Relaxed structures: In4PAs3

A uniaxial stress strained In4PAs3 along [111]. Positive strain is tensile. The atoms and the rest of the lattice relaxed, so that the only stress is the imposed one.

In4PAs3 (P-43m), relaxed in r2SCAN (VASP):
{"group": "P-43m", "cell": {"a": 6.057}, "sites": [["As", "3c", 0, 0.5, 0.5], ["In", "4e", 0.246, 0.246, 0.246], ["P", "1a", 0, 0, 0]]}

In4PAs3 (P-43m), relaxed in MS2 (VASP):
{"group": "P-43m", "cell": {"a": 6.047}, "sites": [["As", "3c", 0, 0.5, 0.5], ["In", "4e", 0.2457, 0.2457, 0.2457], ["P", "1a", 0, 0, 0]]}

In4PAs3 (P-43m), relaxed in LDA (SIESTA):
{"group": "P-43m", "cell": {"a": 6.011}, "sites": [["As", "3c", 0, 0.5, 0.5], ["In", "4e", 0.2459, 0.2459, 0.2459], ["P", "1a", 0, 0, 0]]}

In4PAs3 (P-43m), -0.8% uniaxial strain along [111], relaxed in r2SCAN (VASP):
{"group": "R3m", "cell": {"a": 8.581, "c": 10.407}, "sites": [["As", "9b", 0.1668, 0.3335, 0.3327], ["In", "3a", 0, 0, 0.2468], ["In", "9b", 0.1695, 0.3389, 0.5851], ["P", "3a", 0, 0, 0.9997]]}

In4PAs3 (P-43m), -0.8% uniaxial strain along [111], relaxed in PBEsol (VASP):
{"group": "R3m", "cell": {"a": 8.56, "c": 10.377}, "sites": [["As", "9b", 0.1668, 0.3335, 0.3325], ["In", "3a", 0, 0, 0.2468], ["In", "9b", 0.1696, 0.3392, 0.5853], ["P", "3a", 0, 0, 0.9997]]}

In4PAs3 (P-43m), -0.8% uniaxial strain along [111], relaxed in MS2 (VASP):
{"group": "R3m", "cell": {"a": 8.568, "c": 10.389}, "sites": [["As", "9b", 0.0002, 0.5001, 0.9995], ["In", "3a", 0, 0, 0.2458], ["In", "9b", 0.1693, 0.3387, 0.5855], ["P", "3a", 0, 0, 0.9991]]}

In4PAs3 (P-43m), +0.8% uniaxial strain along [111], relaxed in r2SCAN (VASP):
{"group": "R3m", "cell": {"a": 8.55, "c": 10.574}, "sites": [["As", "9b", 0.1667, 0.3335, 0.3327], ["In", "3a", 0, 0, 0.7548], ["In", "9b", 0.0052, 0.5026, 0.7491], ["P", "3a", 0, 0, 0.9997]]}

In4PAs3 (P-43m), +0.8% uniaxial strain along [111], relaxed in PBEsol (VASP):
{"group": "R3m", "cell": {"a": 8.523, "c": 10.544}, "sites": [["As", "9b", 0.1668, 0.3335, 0.3326], ["In", "3a", 0, 0, 0.7551], ["In", "9b", 0.0055, 0.5027, 0.7491], ["P", "3a", 0, 0, 0.9997]]}

In4PAs3 (P-43m), +0.8% uniaxial strain along [111], relaxed in MS2 (VASP):
{"group": "R3m", "cell": {"a": 8.535, "c": 10.556}, "sites": [["As", "9b", 0.0002, 0.5001, 0.9996], ["In", "3a", 0, 0, 0.7543], ["In", "9b", 0.0058, 0.5029, 0.7493], ["P", "3a", 0, 0, 0.9993]]}

In4PAs3 (P-43m), +1.6% uniaxial strain along [111], relaxed in r2SCAN (VASP):
{"group": "R3m", "cell": {"a": 8.536, "c": 10.658}, "sites": [["As", "9b", 0.1668, 0.3336, 0.3322], ["In", "3a", 0, 0, 0.7554], ["In", "9b", 0.0051, 0.5025, 0.7495], ["P", "3a", 0, 0, 0.9995]]}

In4PAs3 (P-43m), +1.6% uniaxial strain along [111], relaxed in PBEsol (VASP):
{"group": "R3m", "cell": {"a": 8.508, "c": 10.628}, "sites": [["As", "9b", 0.1668, 0.3336, 0.3321], ["In", "3a", 0, 0, 0.7558], ["In", "9b", 0.0053, 0.5027, 0.7495], ["P", "3a", 0, 0, 0.9994]]}

In4PAs3 (P-43m), +1.6% uniaxial strain along [111], relaxed in MS2 (VASP):
{"group": "R3m", "cell": {"a": 8.521, "c": 10.64}, "sites": [["As", "9b", 0.0002, 0.5001, 0.9991], ["In", "3a", 0, 0, 0.7547], ["In", "9b", 0.0058, 0.5029, 0.7497], ["P", "3a", 0, 0, 0.9989]]}

In4PAs3 (P-43m), +1.6% uniaxial strain along [111], relaxed in LDA (SIESTA):
{"group": "R3m", "cell": {"a": 8.468, "c": 10.578}, "sites": [["As", "9b", 0.1668, 0.3336, 0.3321], ["In", "3a", 0, 0, 0.7556], ["In", "9b", 0.0051, 0.5026, 0.7496], ["P", "3a", 0, 0, 0.9993]]}

In4PAs3 (P-43m), +1.6% uniaxial strain along [111], other dimensions held, relaxed in r2SCAN (VASP):
{"group": "R3m", "cell": {"a": 8.566, "c": 10.658}, "sites": [["As", "9b", 0.1668, 0.3336, 0.3324], ["In", "3a", 0, 0, 0.7551], ["In", "9b", 0.0051, 0.5026, 0.7493], ["P", "3a", 0, 0, 0.9995]]}

In4PAs3 (P-43m), +1.6% uniaxial strain along [111], other dimensions held, relaxed in PBEsol (VASP):
{"group": "R3m", "cell": {"a": 8.541, "c": 10.628}, "sites": [["As", "9b", 0.1668, 0.3336, 0.3323], ["In", "3a", 0, 0, 0.7554], ["In", "9b", 0.0054, 0.5027, 0.7494], ["P", "3a", 0, 0, 0.9995]]}

In4PAs3 (P-43m), +1.6% uniaxial strain along [111], other dimensions held, relaxed in MS2 (VASP):
{"group": "R3m", "cell": {"a": 8.551, "c": 10.64}, "sites": [["As", "9b", 0.0002, 0.5001, 0.9993], ["In", "3a", 0, 0, 0.7545], ["In", "9b", 0.0057, 0.5028, 0.7496], ["P", "3a", 0, 0, 0.999]]}
